Relaxed structures: PdSb

Biaxial strain was applied to PdSb in the (0001) plane. Positive strain is tensile. The atoms and the rest of the lattice relaxed, so that the only stress is the imposed one.

PdSb (P63/mmc), relaxed in PBE+rVV10L (VASP):
{"group": "P6_3/mmc", "cell": {"a": 4.124, "c": 5.651}, "sites": [["Pd", "2a", 0, 0, 0], ["Sb", "2c", "1/3", "2/3", 0.25]]}

PdSb (P63/mmc), relaxed in LDA (SIESTA):
{"group": "P6_3/mmc", "cell": {"a": 4.092, "c": 5.525}, "sites": [["Pd", "2a", 0, 0, 0], ["Sb", "2c", "1/3", "2/3", 0.25]]}

PdSb (P63/mmc), +1% biaxial strain in the (0001) plane, relaxed in PBEsol (our DFT code):
{"group": "P6_3/mmc", "cell": {"a": 4.128, "c": 5.516}, "sites": [["Pd", "2a", 0, 0, 0], ["Sb", "2c", "1/3", "2/3", 0.25]]}

PdSb (P63/mmc), +1% biaxial strain in the (0001) plane, relaxed in PBE+rVV10L (VASP):
{"group": "P6_3/mmc", "cell": {"a": 4.165, "c": 5.594}, "sites": [["Pd", "2a", 0, 0, 0], ["Sb", "2c", "1/3", "2/3", 0.25]]}

PdSb (P63/mmc), +1% biaxial strain in the (0001) plane, relaxed in LDA (SIESTA):
{"group": "P6_3/mmc", "cell": {"a": 4.133, "c": 5.466}, "sites": [["Pd", "2a", 0, 0, 0], ["Sb", "2c", "1/3", "2/3", 0.25]]}

PdSb (P63/mmc), +2% biaxial strain in the (0001) plane, relaxed in PBEsol (our DFT code):
{"group": "P6_3/mmc", "cell": {"a": 4.169, "c": 5.464}, "sites": [["Pd", "2a", 0, 0, 0], ["Sb", "2c", "1/3", "2/3", 0.25]]}

PdSb (P63/mmc), +2% biaxial strain in the (0001) plane, relaxed in PBE+rVV10L (VASP):
{"group": "P6_3/mmc", "cell": {"a": 4.206, "c": 5.539}, "sites": [["Pd", "2a", 0, 0, 0], ["Sb", "2c", "1/3", "2/3", 0.25]]}

PdSb (P63/mmc), +2% biaxial strain in the (0001) plane, relaxed in LDA (SIESTA):
{"group": "P6_3/mmc", "cell": {"a": 4.174, "c": 5.41}, "sites": [["Pd", "2a", 0, 0, 0], ["Sb", "2c", "1/3", "2/3", 0.25]]}

PdSb (P63/mmc), +3% biaxial strain in the (0001) plane, relaxed in PBEsol (our DFT code):
{"group": "P6_3/mmc", "cell": {"a": 4.21, "c": 5.417}, "sites": [["Pd", "2a", 0, 0, 0], ["Sb", "2c", "1/3", "2/3", 0.25]]}

PdSb (P63/mmc), +3% biaxial strain in the (0001) plane, relaxed in PBE+rVV10L (VASP):
{"group": "P6_3/mmc", "cell": {"a": 4.247, "c": 5.491}, "sites": [["Pd", "2a", 0, 0, 0], ["Sb", "2c", "1/3", "2/3", 0.25]]}

PdSb (P63/mmc), +3% biaxial strain in the (0001) plane, relaxed in r2SCAN (our DFT code):
{"group": "P6_3/mmc", "cell": {"a": 4.23, "c": 5.494}, "sites": [["Pd", "2a", 0, 0, 0], ["Sb", "2c", "1/3", "2/3", 0.25]]}

PdSb (P63/mmc), +3% biaxial strain in the (0001) plane, relaxed in LDA (SIESTA):
{"group": "P6_3/mmc", "cell": {"a": 4.215, "c": 5.363}, "sites": [["Pd", "2a", 0, 0, 0], ["Sb", "2c", "1/3", "2/3", 0.25]]}

PdSb (P63/mmc), +3% biaxial strain in the (0001) plane, other dimensions held, relaxed in PBEsol (our DFT code):
{"group": "P6_3/mmc", "cell": {"a": 4.21, "c": 5.574}, "sites": [["Pd", "2a", 0, 0, 0], ["Sb", "2c", "1/3", "2/3", 0.25]]}

PdSb (P63/mmc), +3% biaxial strain in the (0001) plane, other dimensions held, relaxed in PBE+rVV10L (VASP):
{"group": "P6_3/mmc", "cell": {"a": 4.247, "c": 5.651}, "sites": [["Pd", "2a", 0, 0, 0], ["Sb", "2c", "1/3", "2/3", 0.25]]}

PdSb (P63/mmc), +3% biaxial strain in the (0001) plane, other dimensions held, relaxed in LDA (SIESTA):
{"group": "P6_3/mmc", "cell": {"a": 4.215, "c": 5.525}, "sites": [["Pd", "2a", 0, 0, 0], ["Sb", "2c", "1/3", "2/3", 0.25]]}
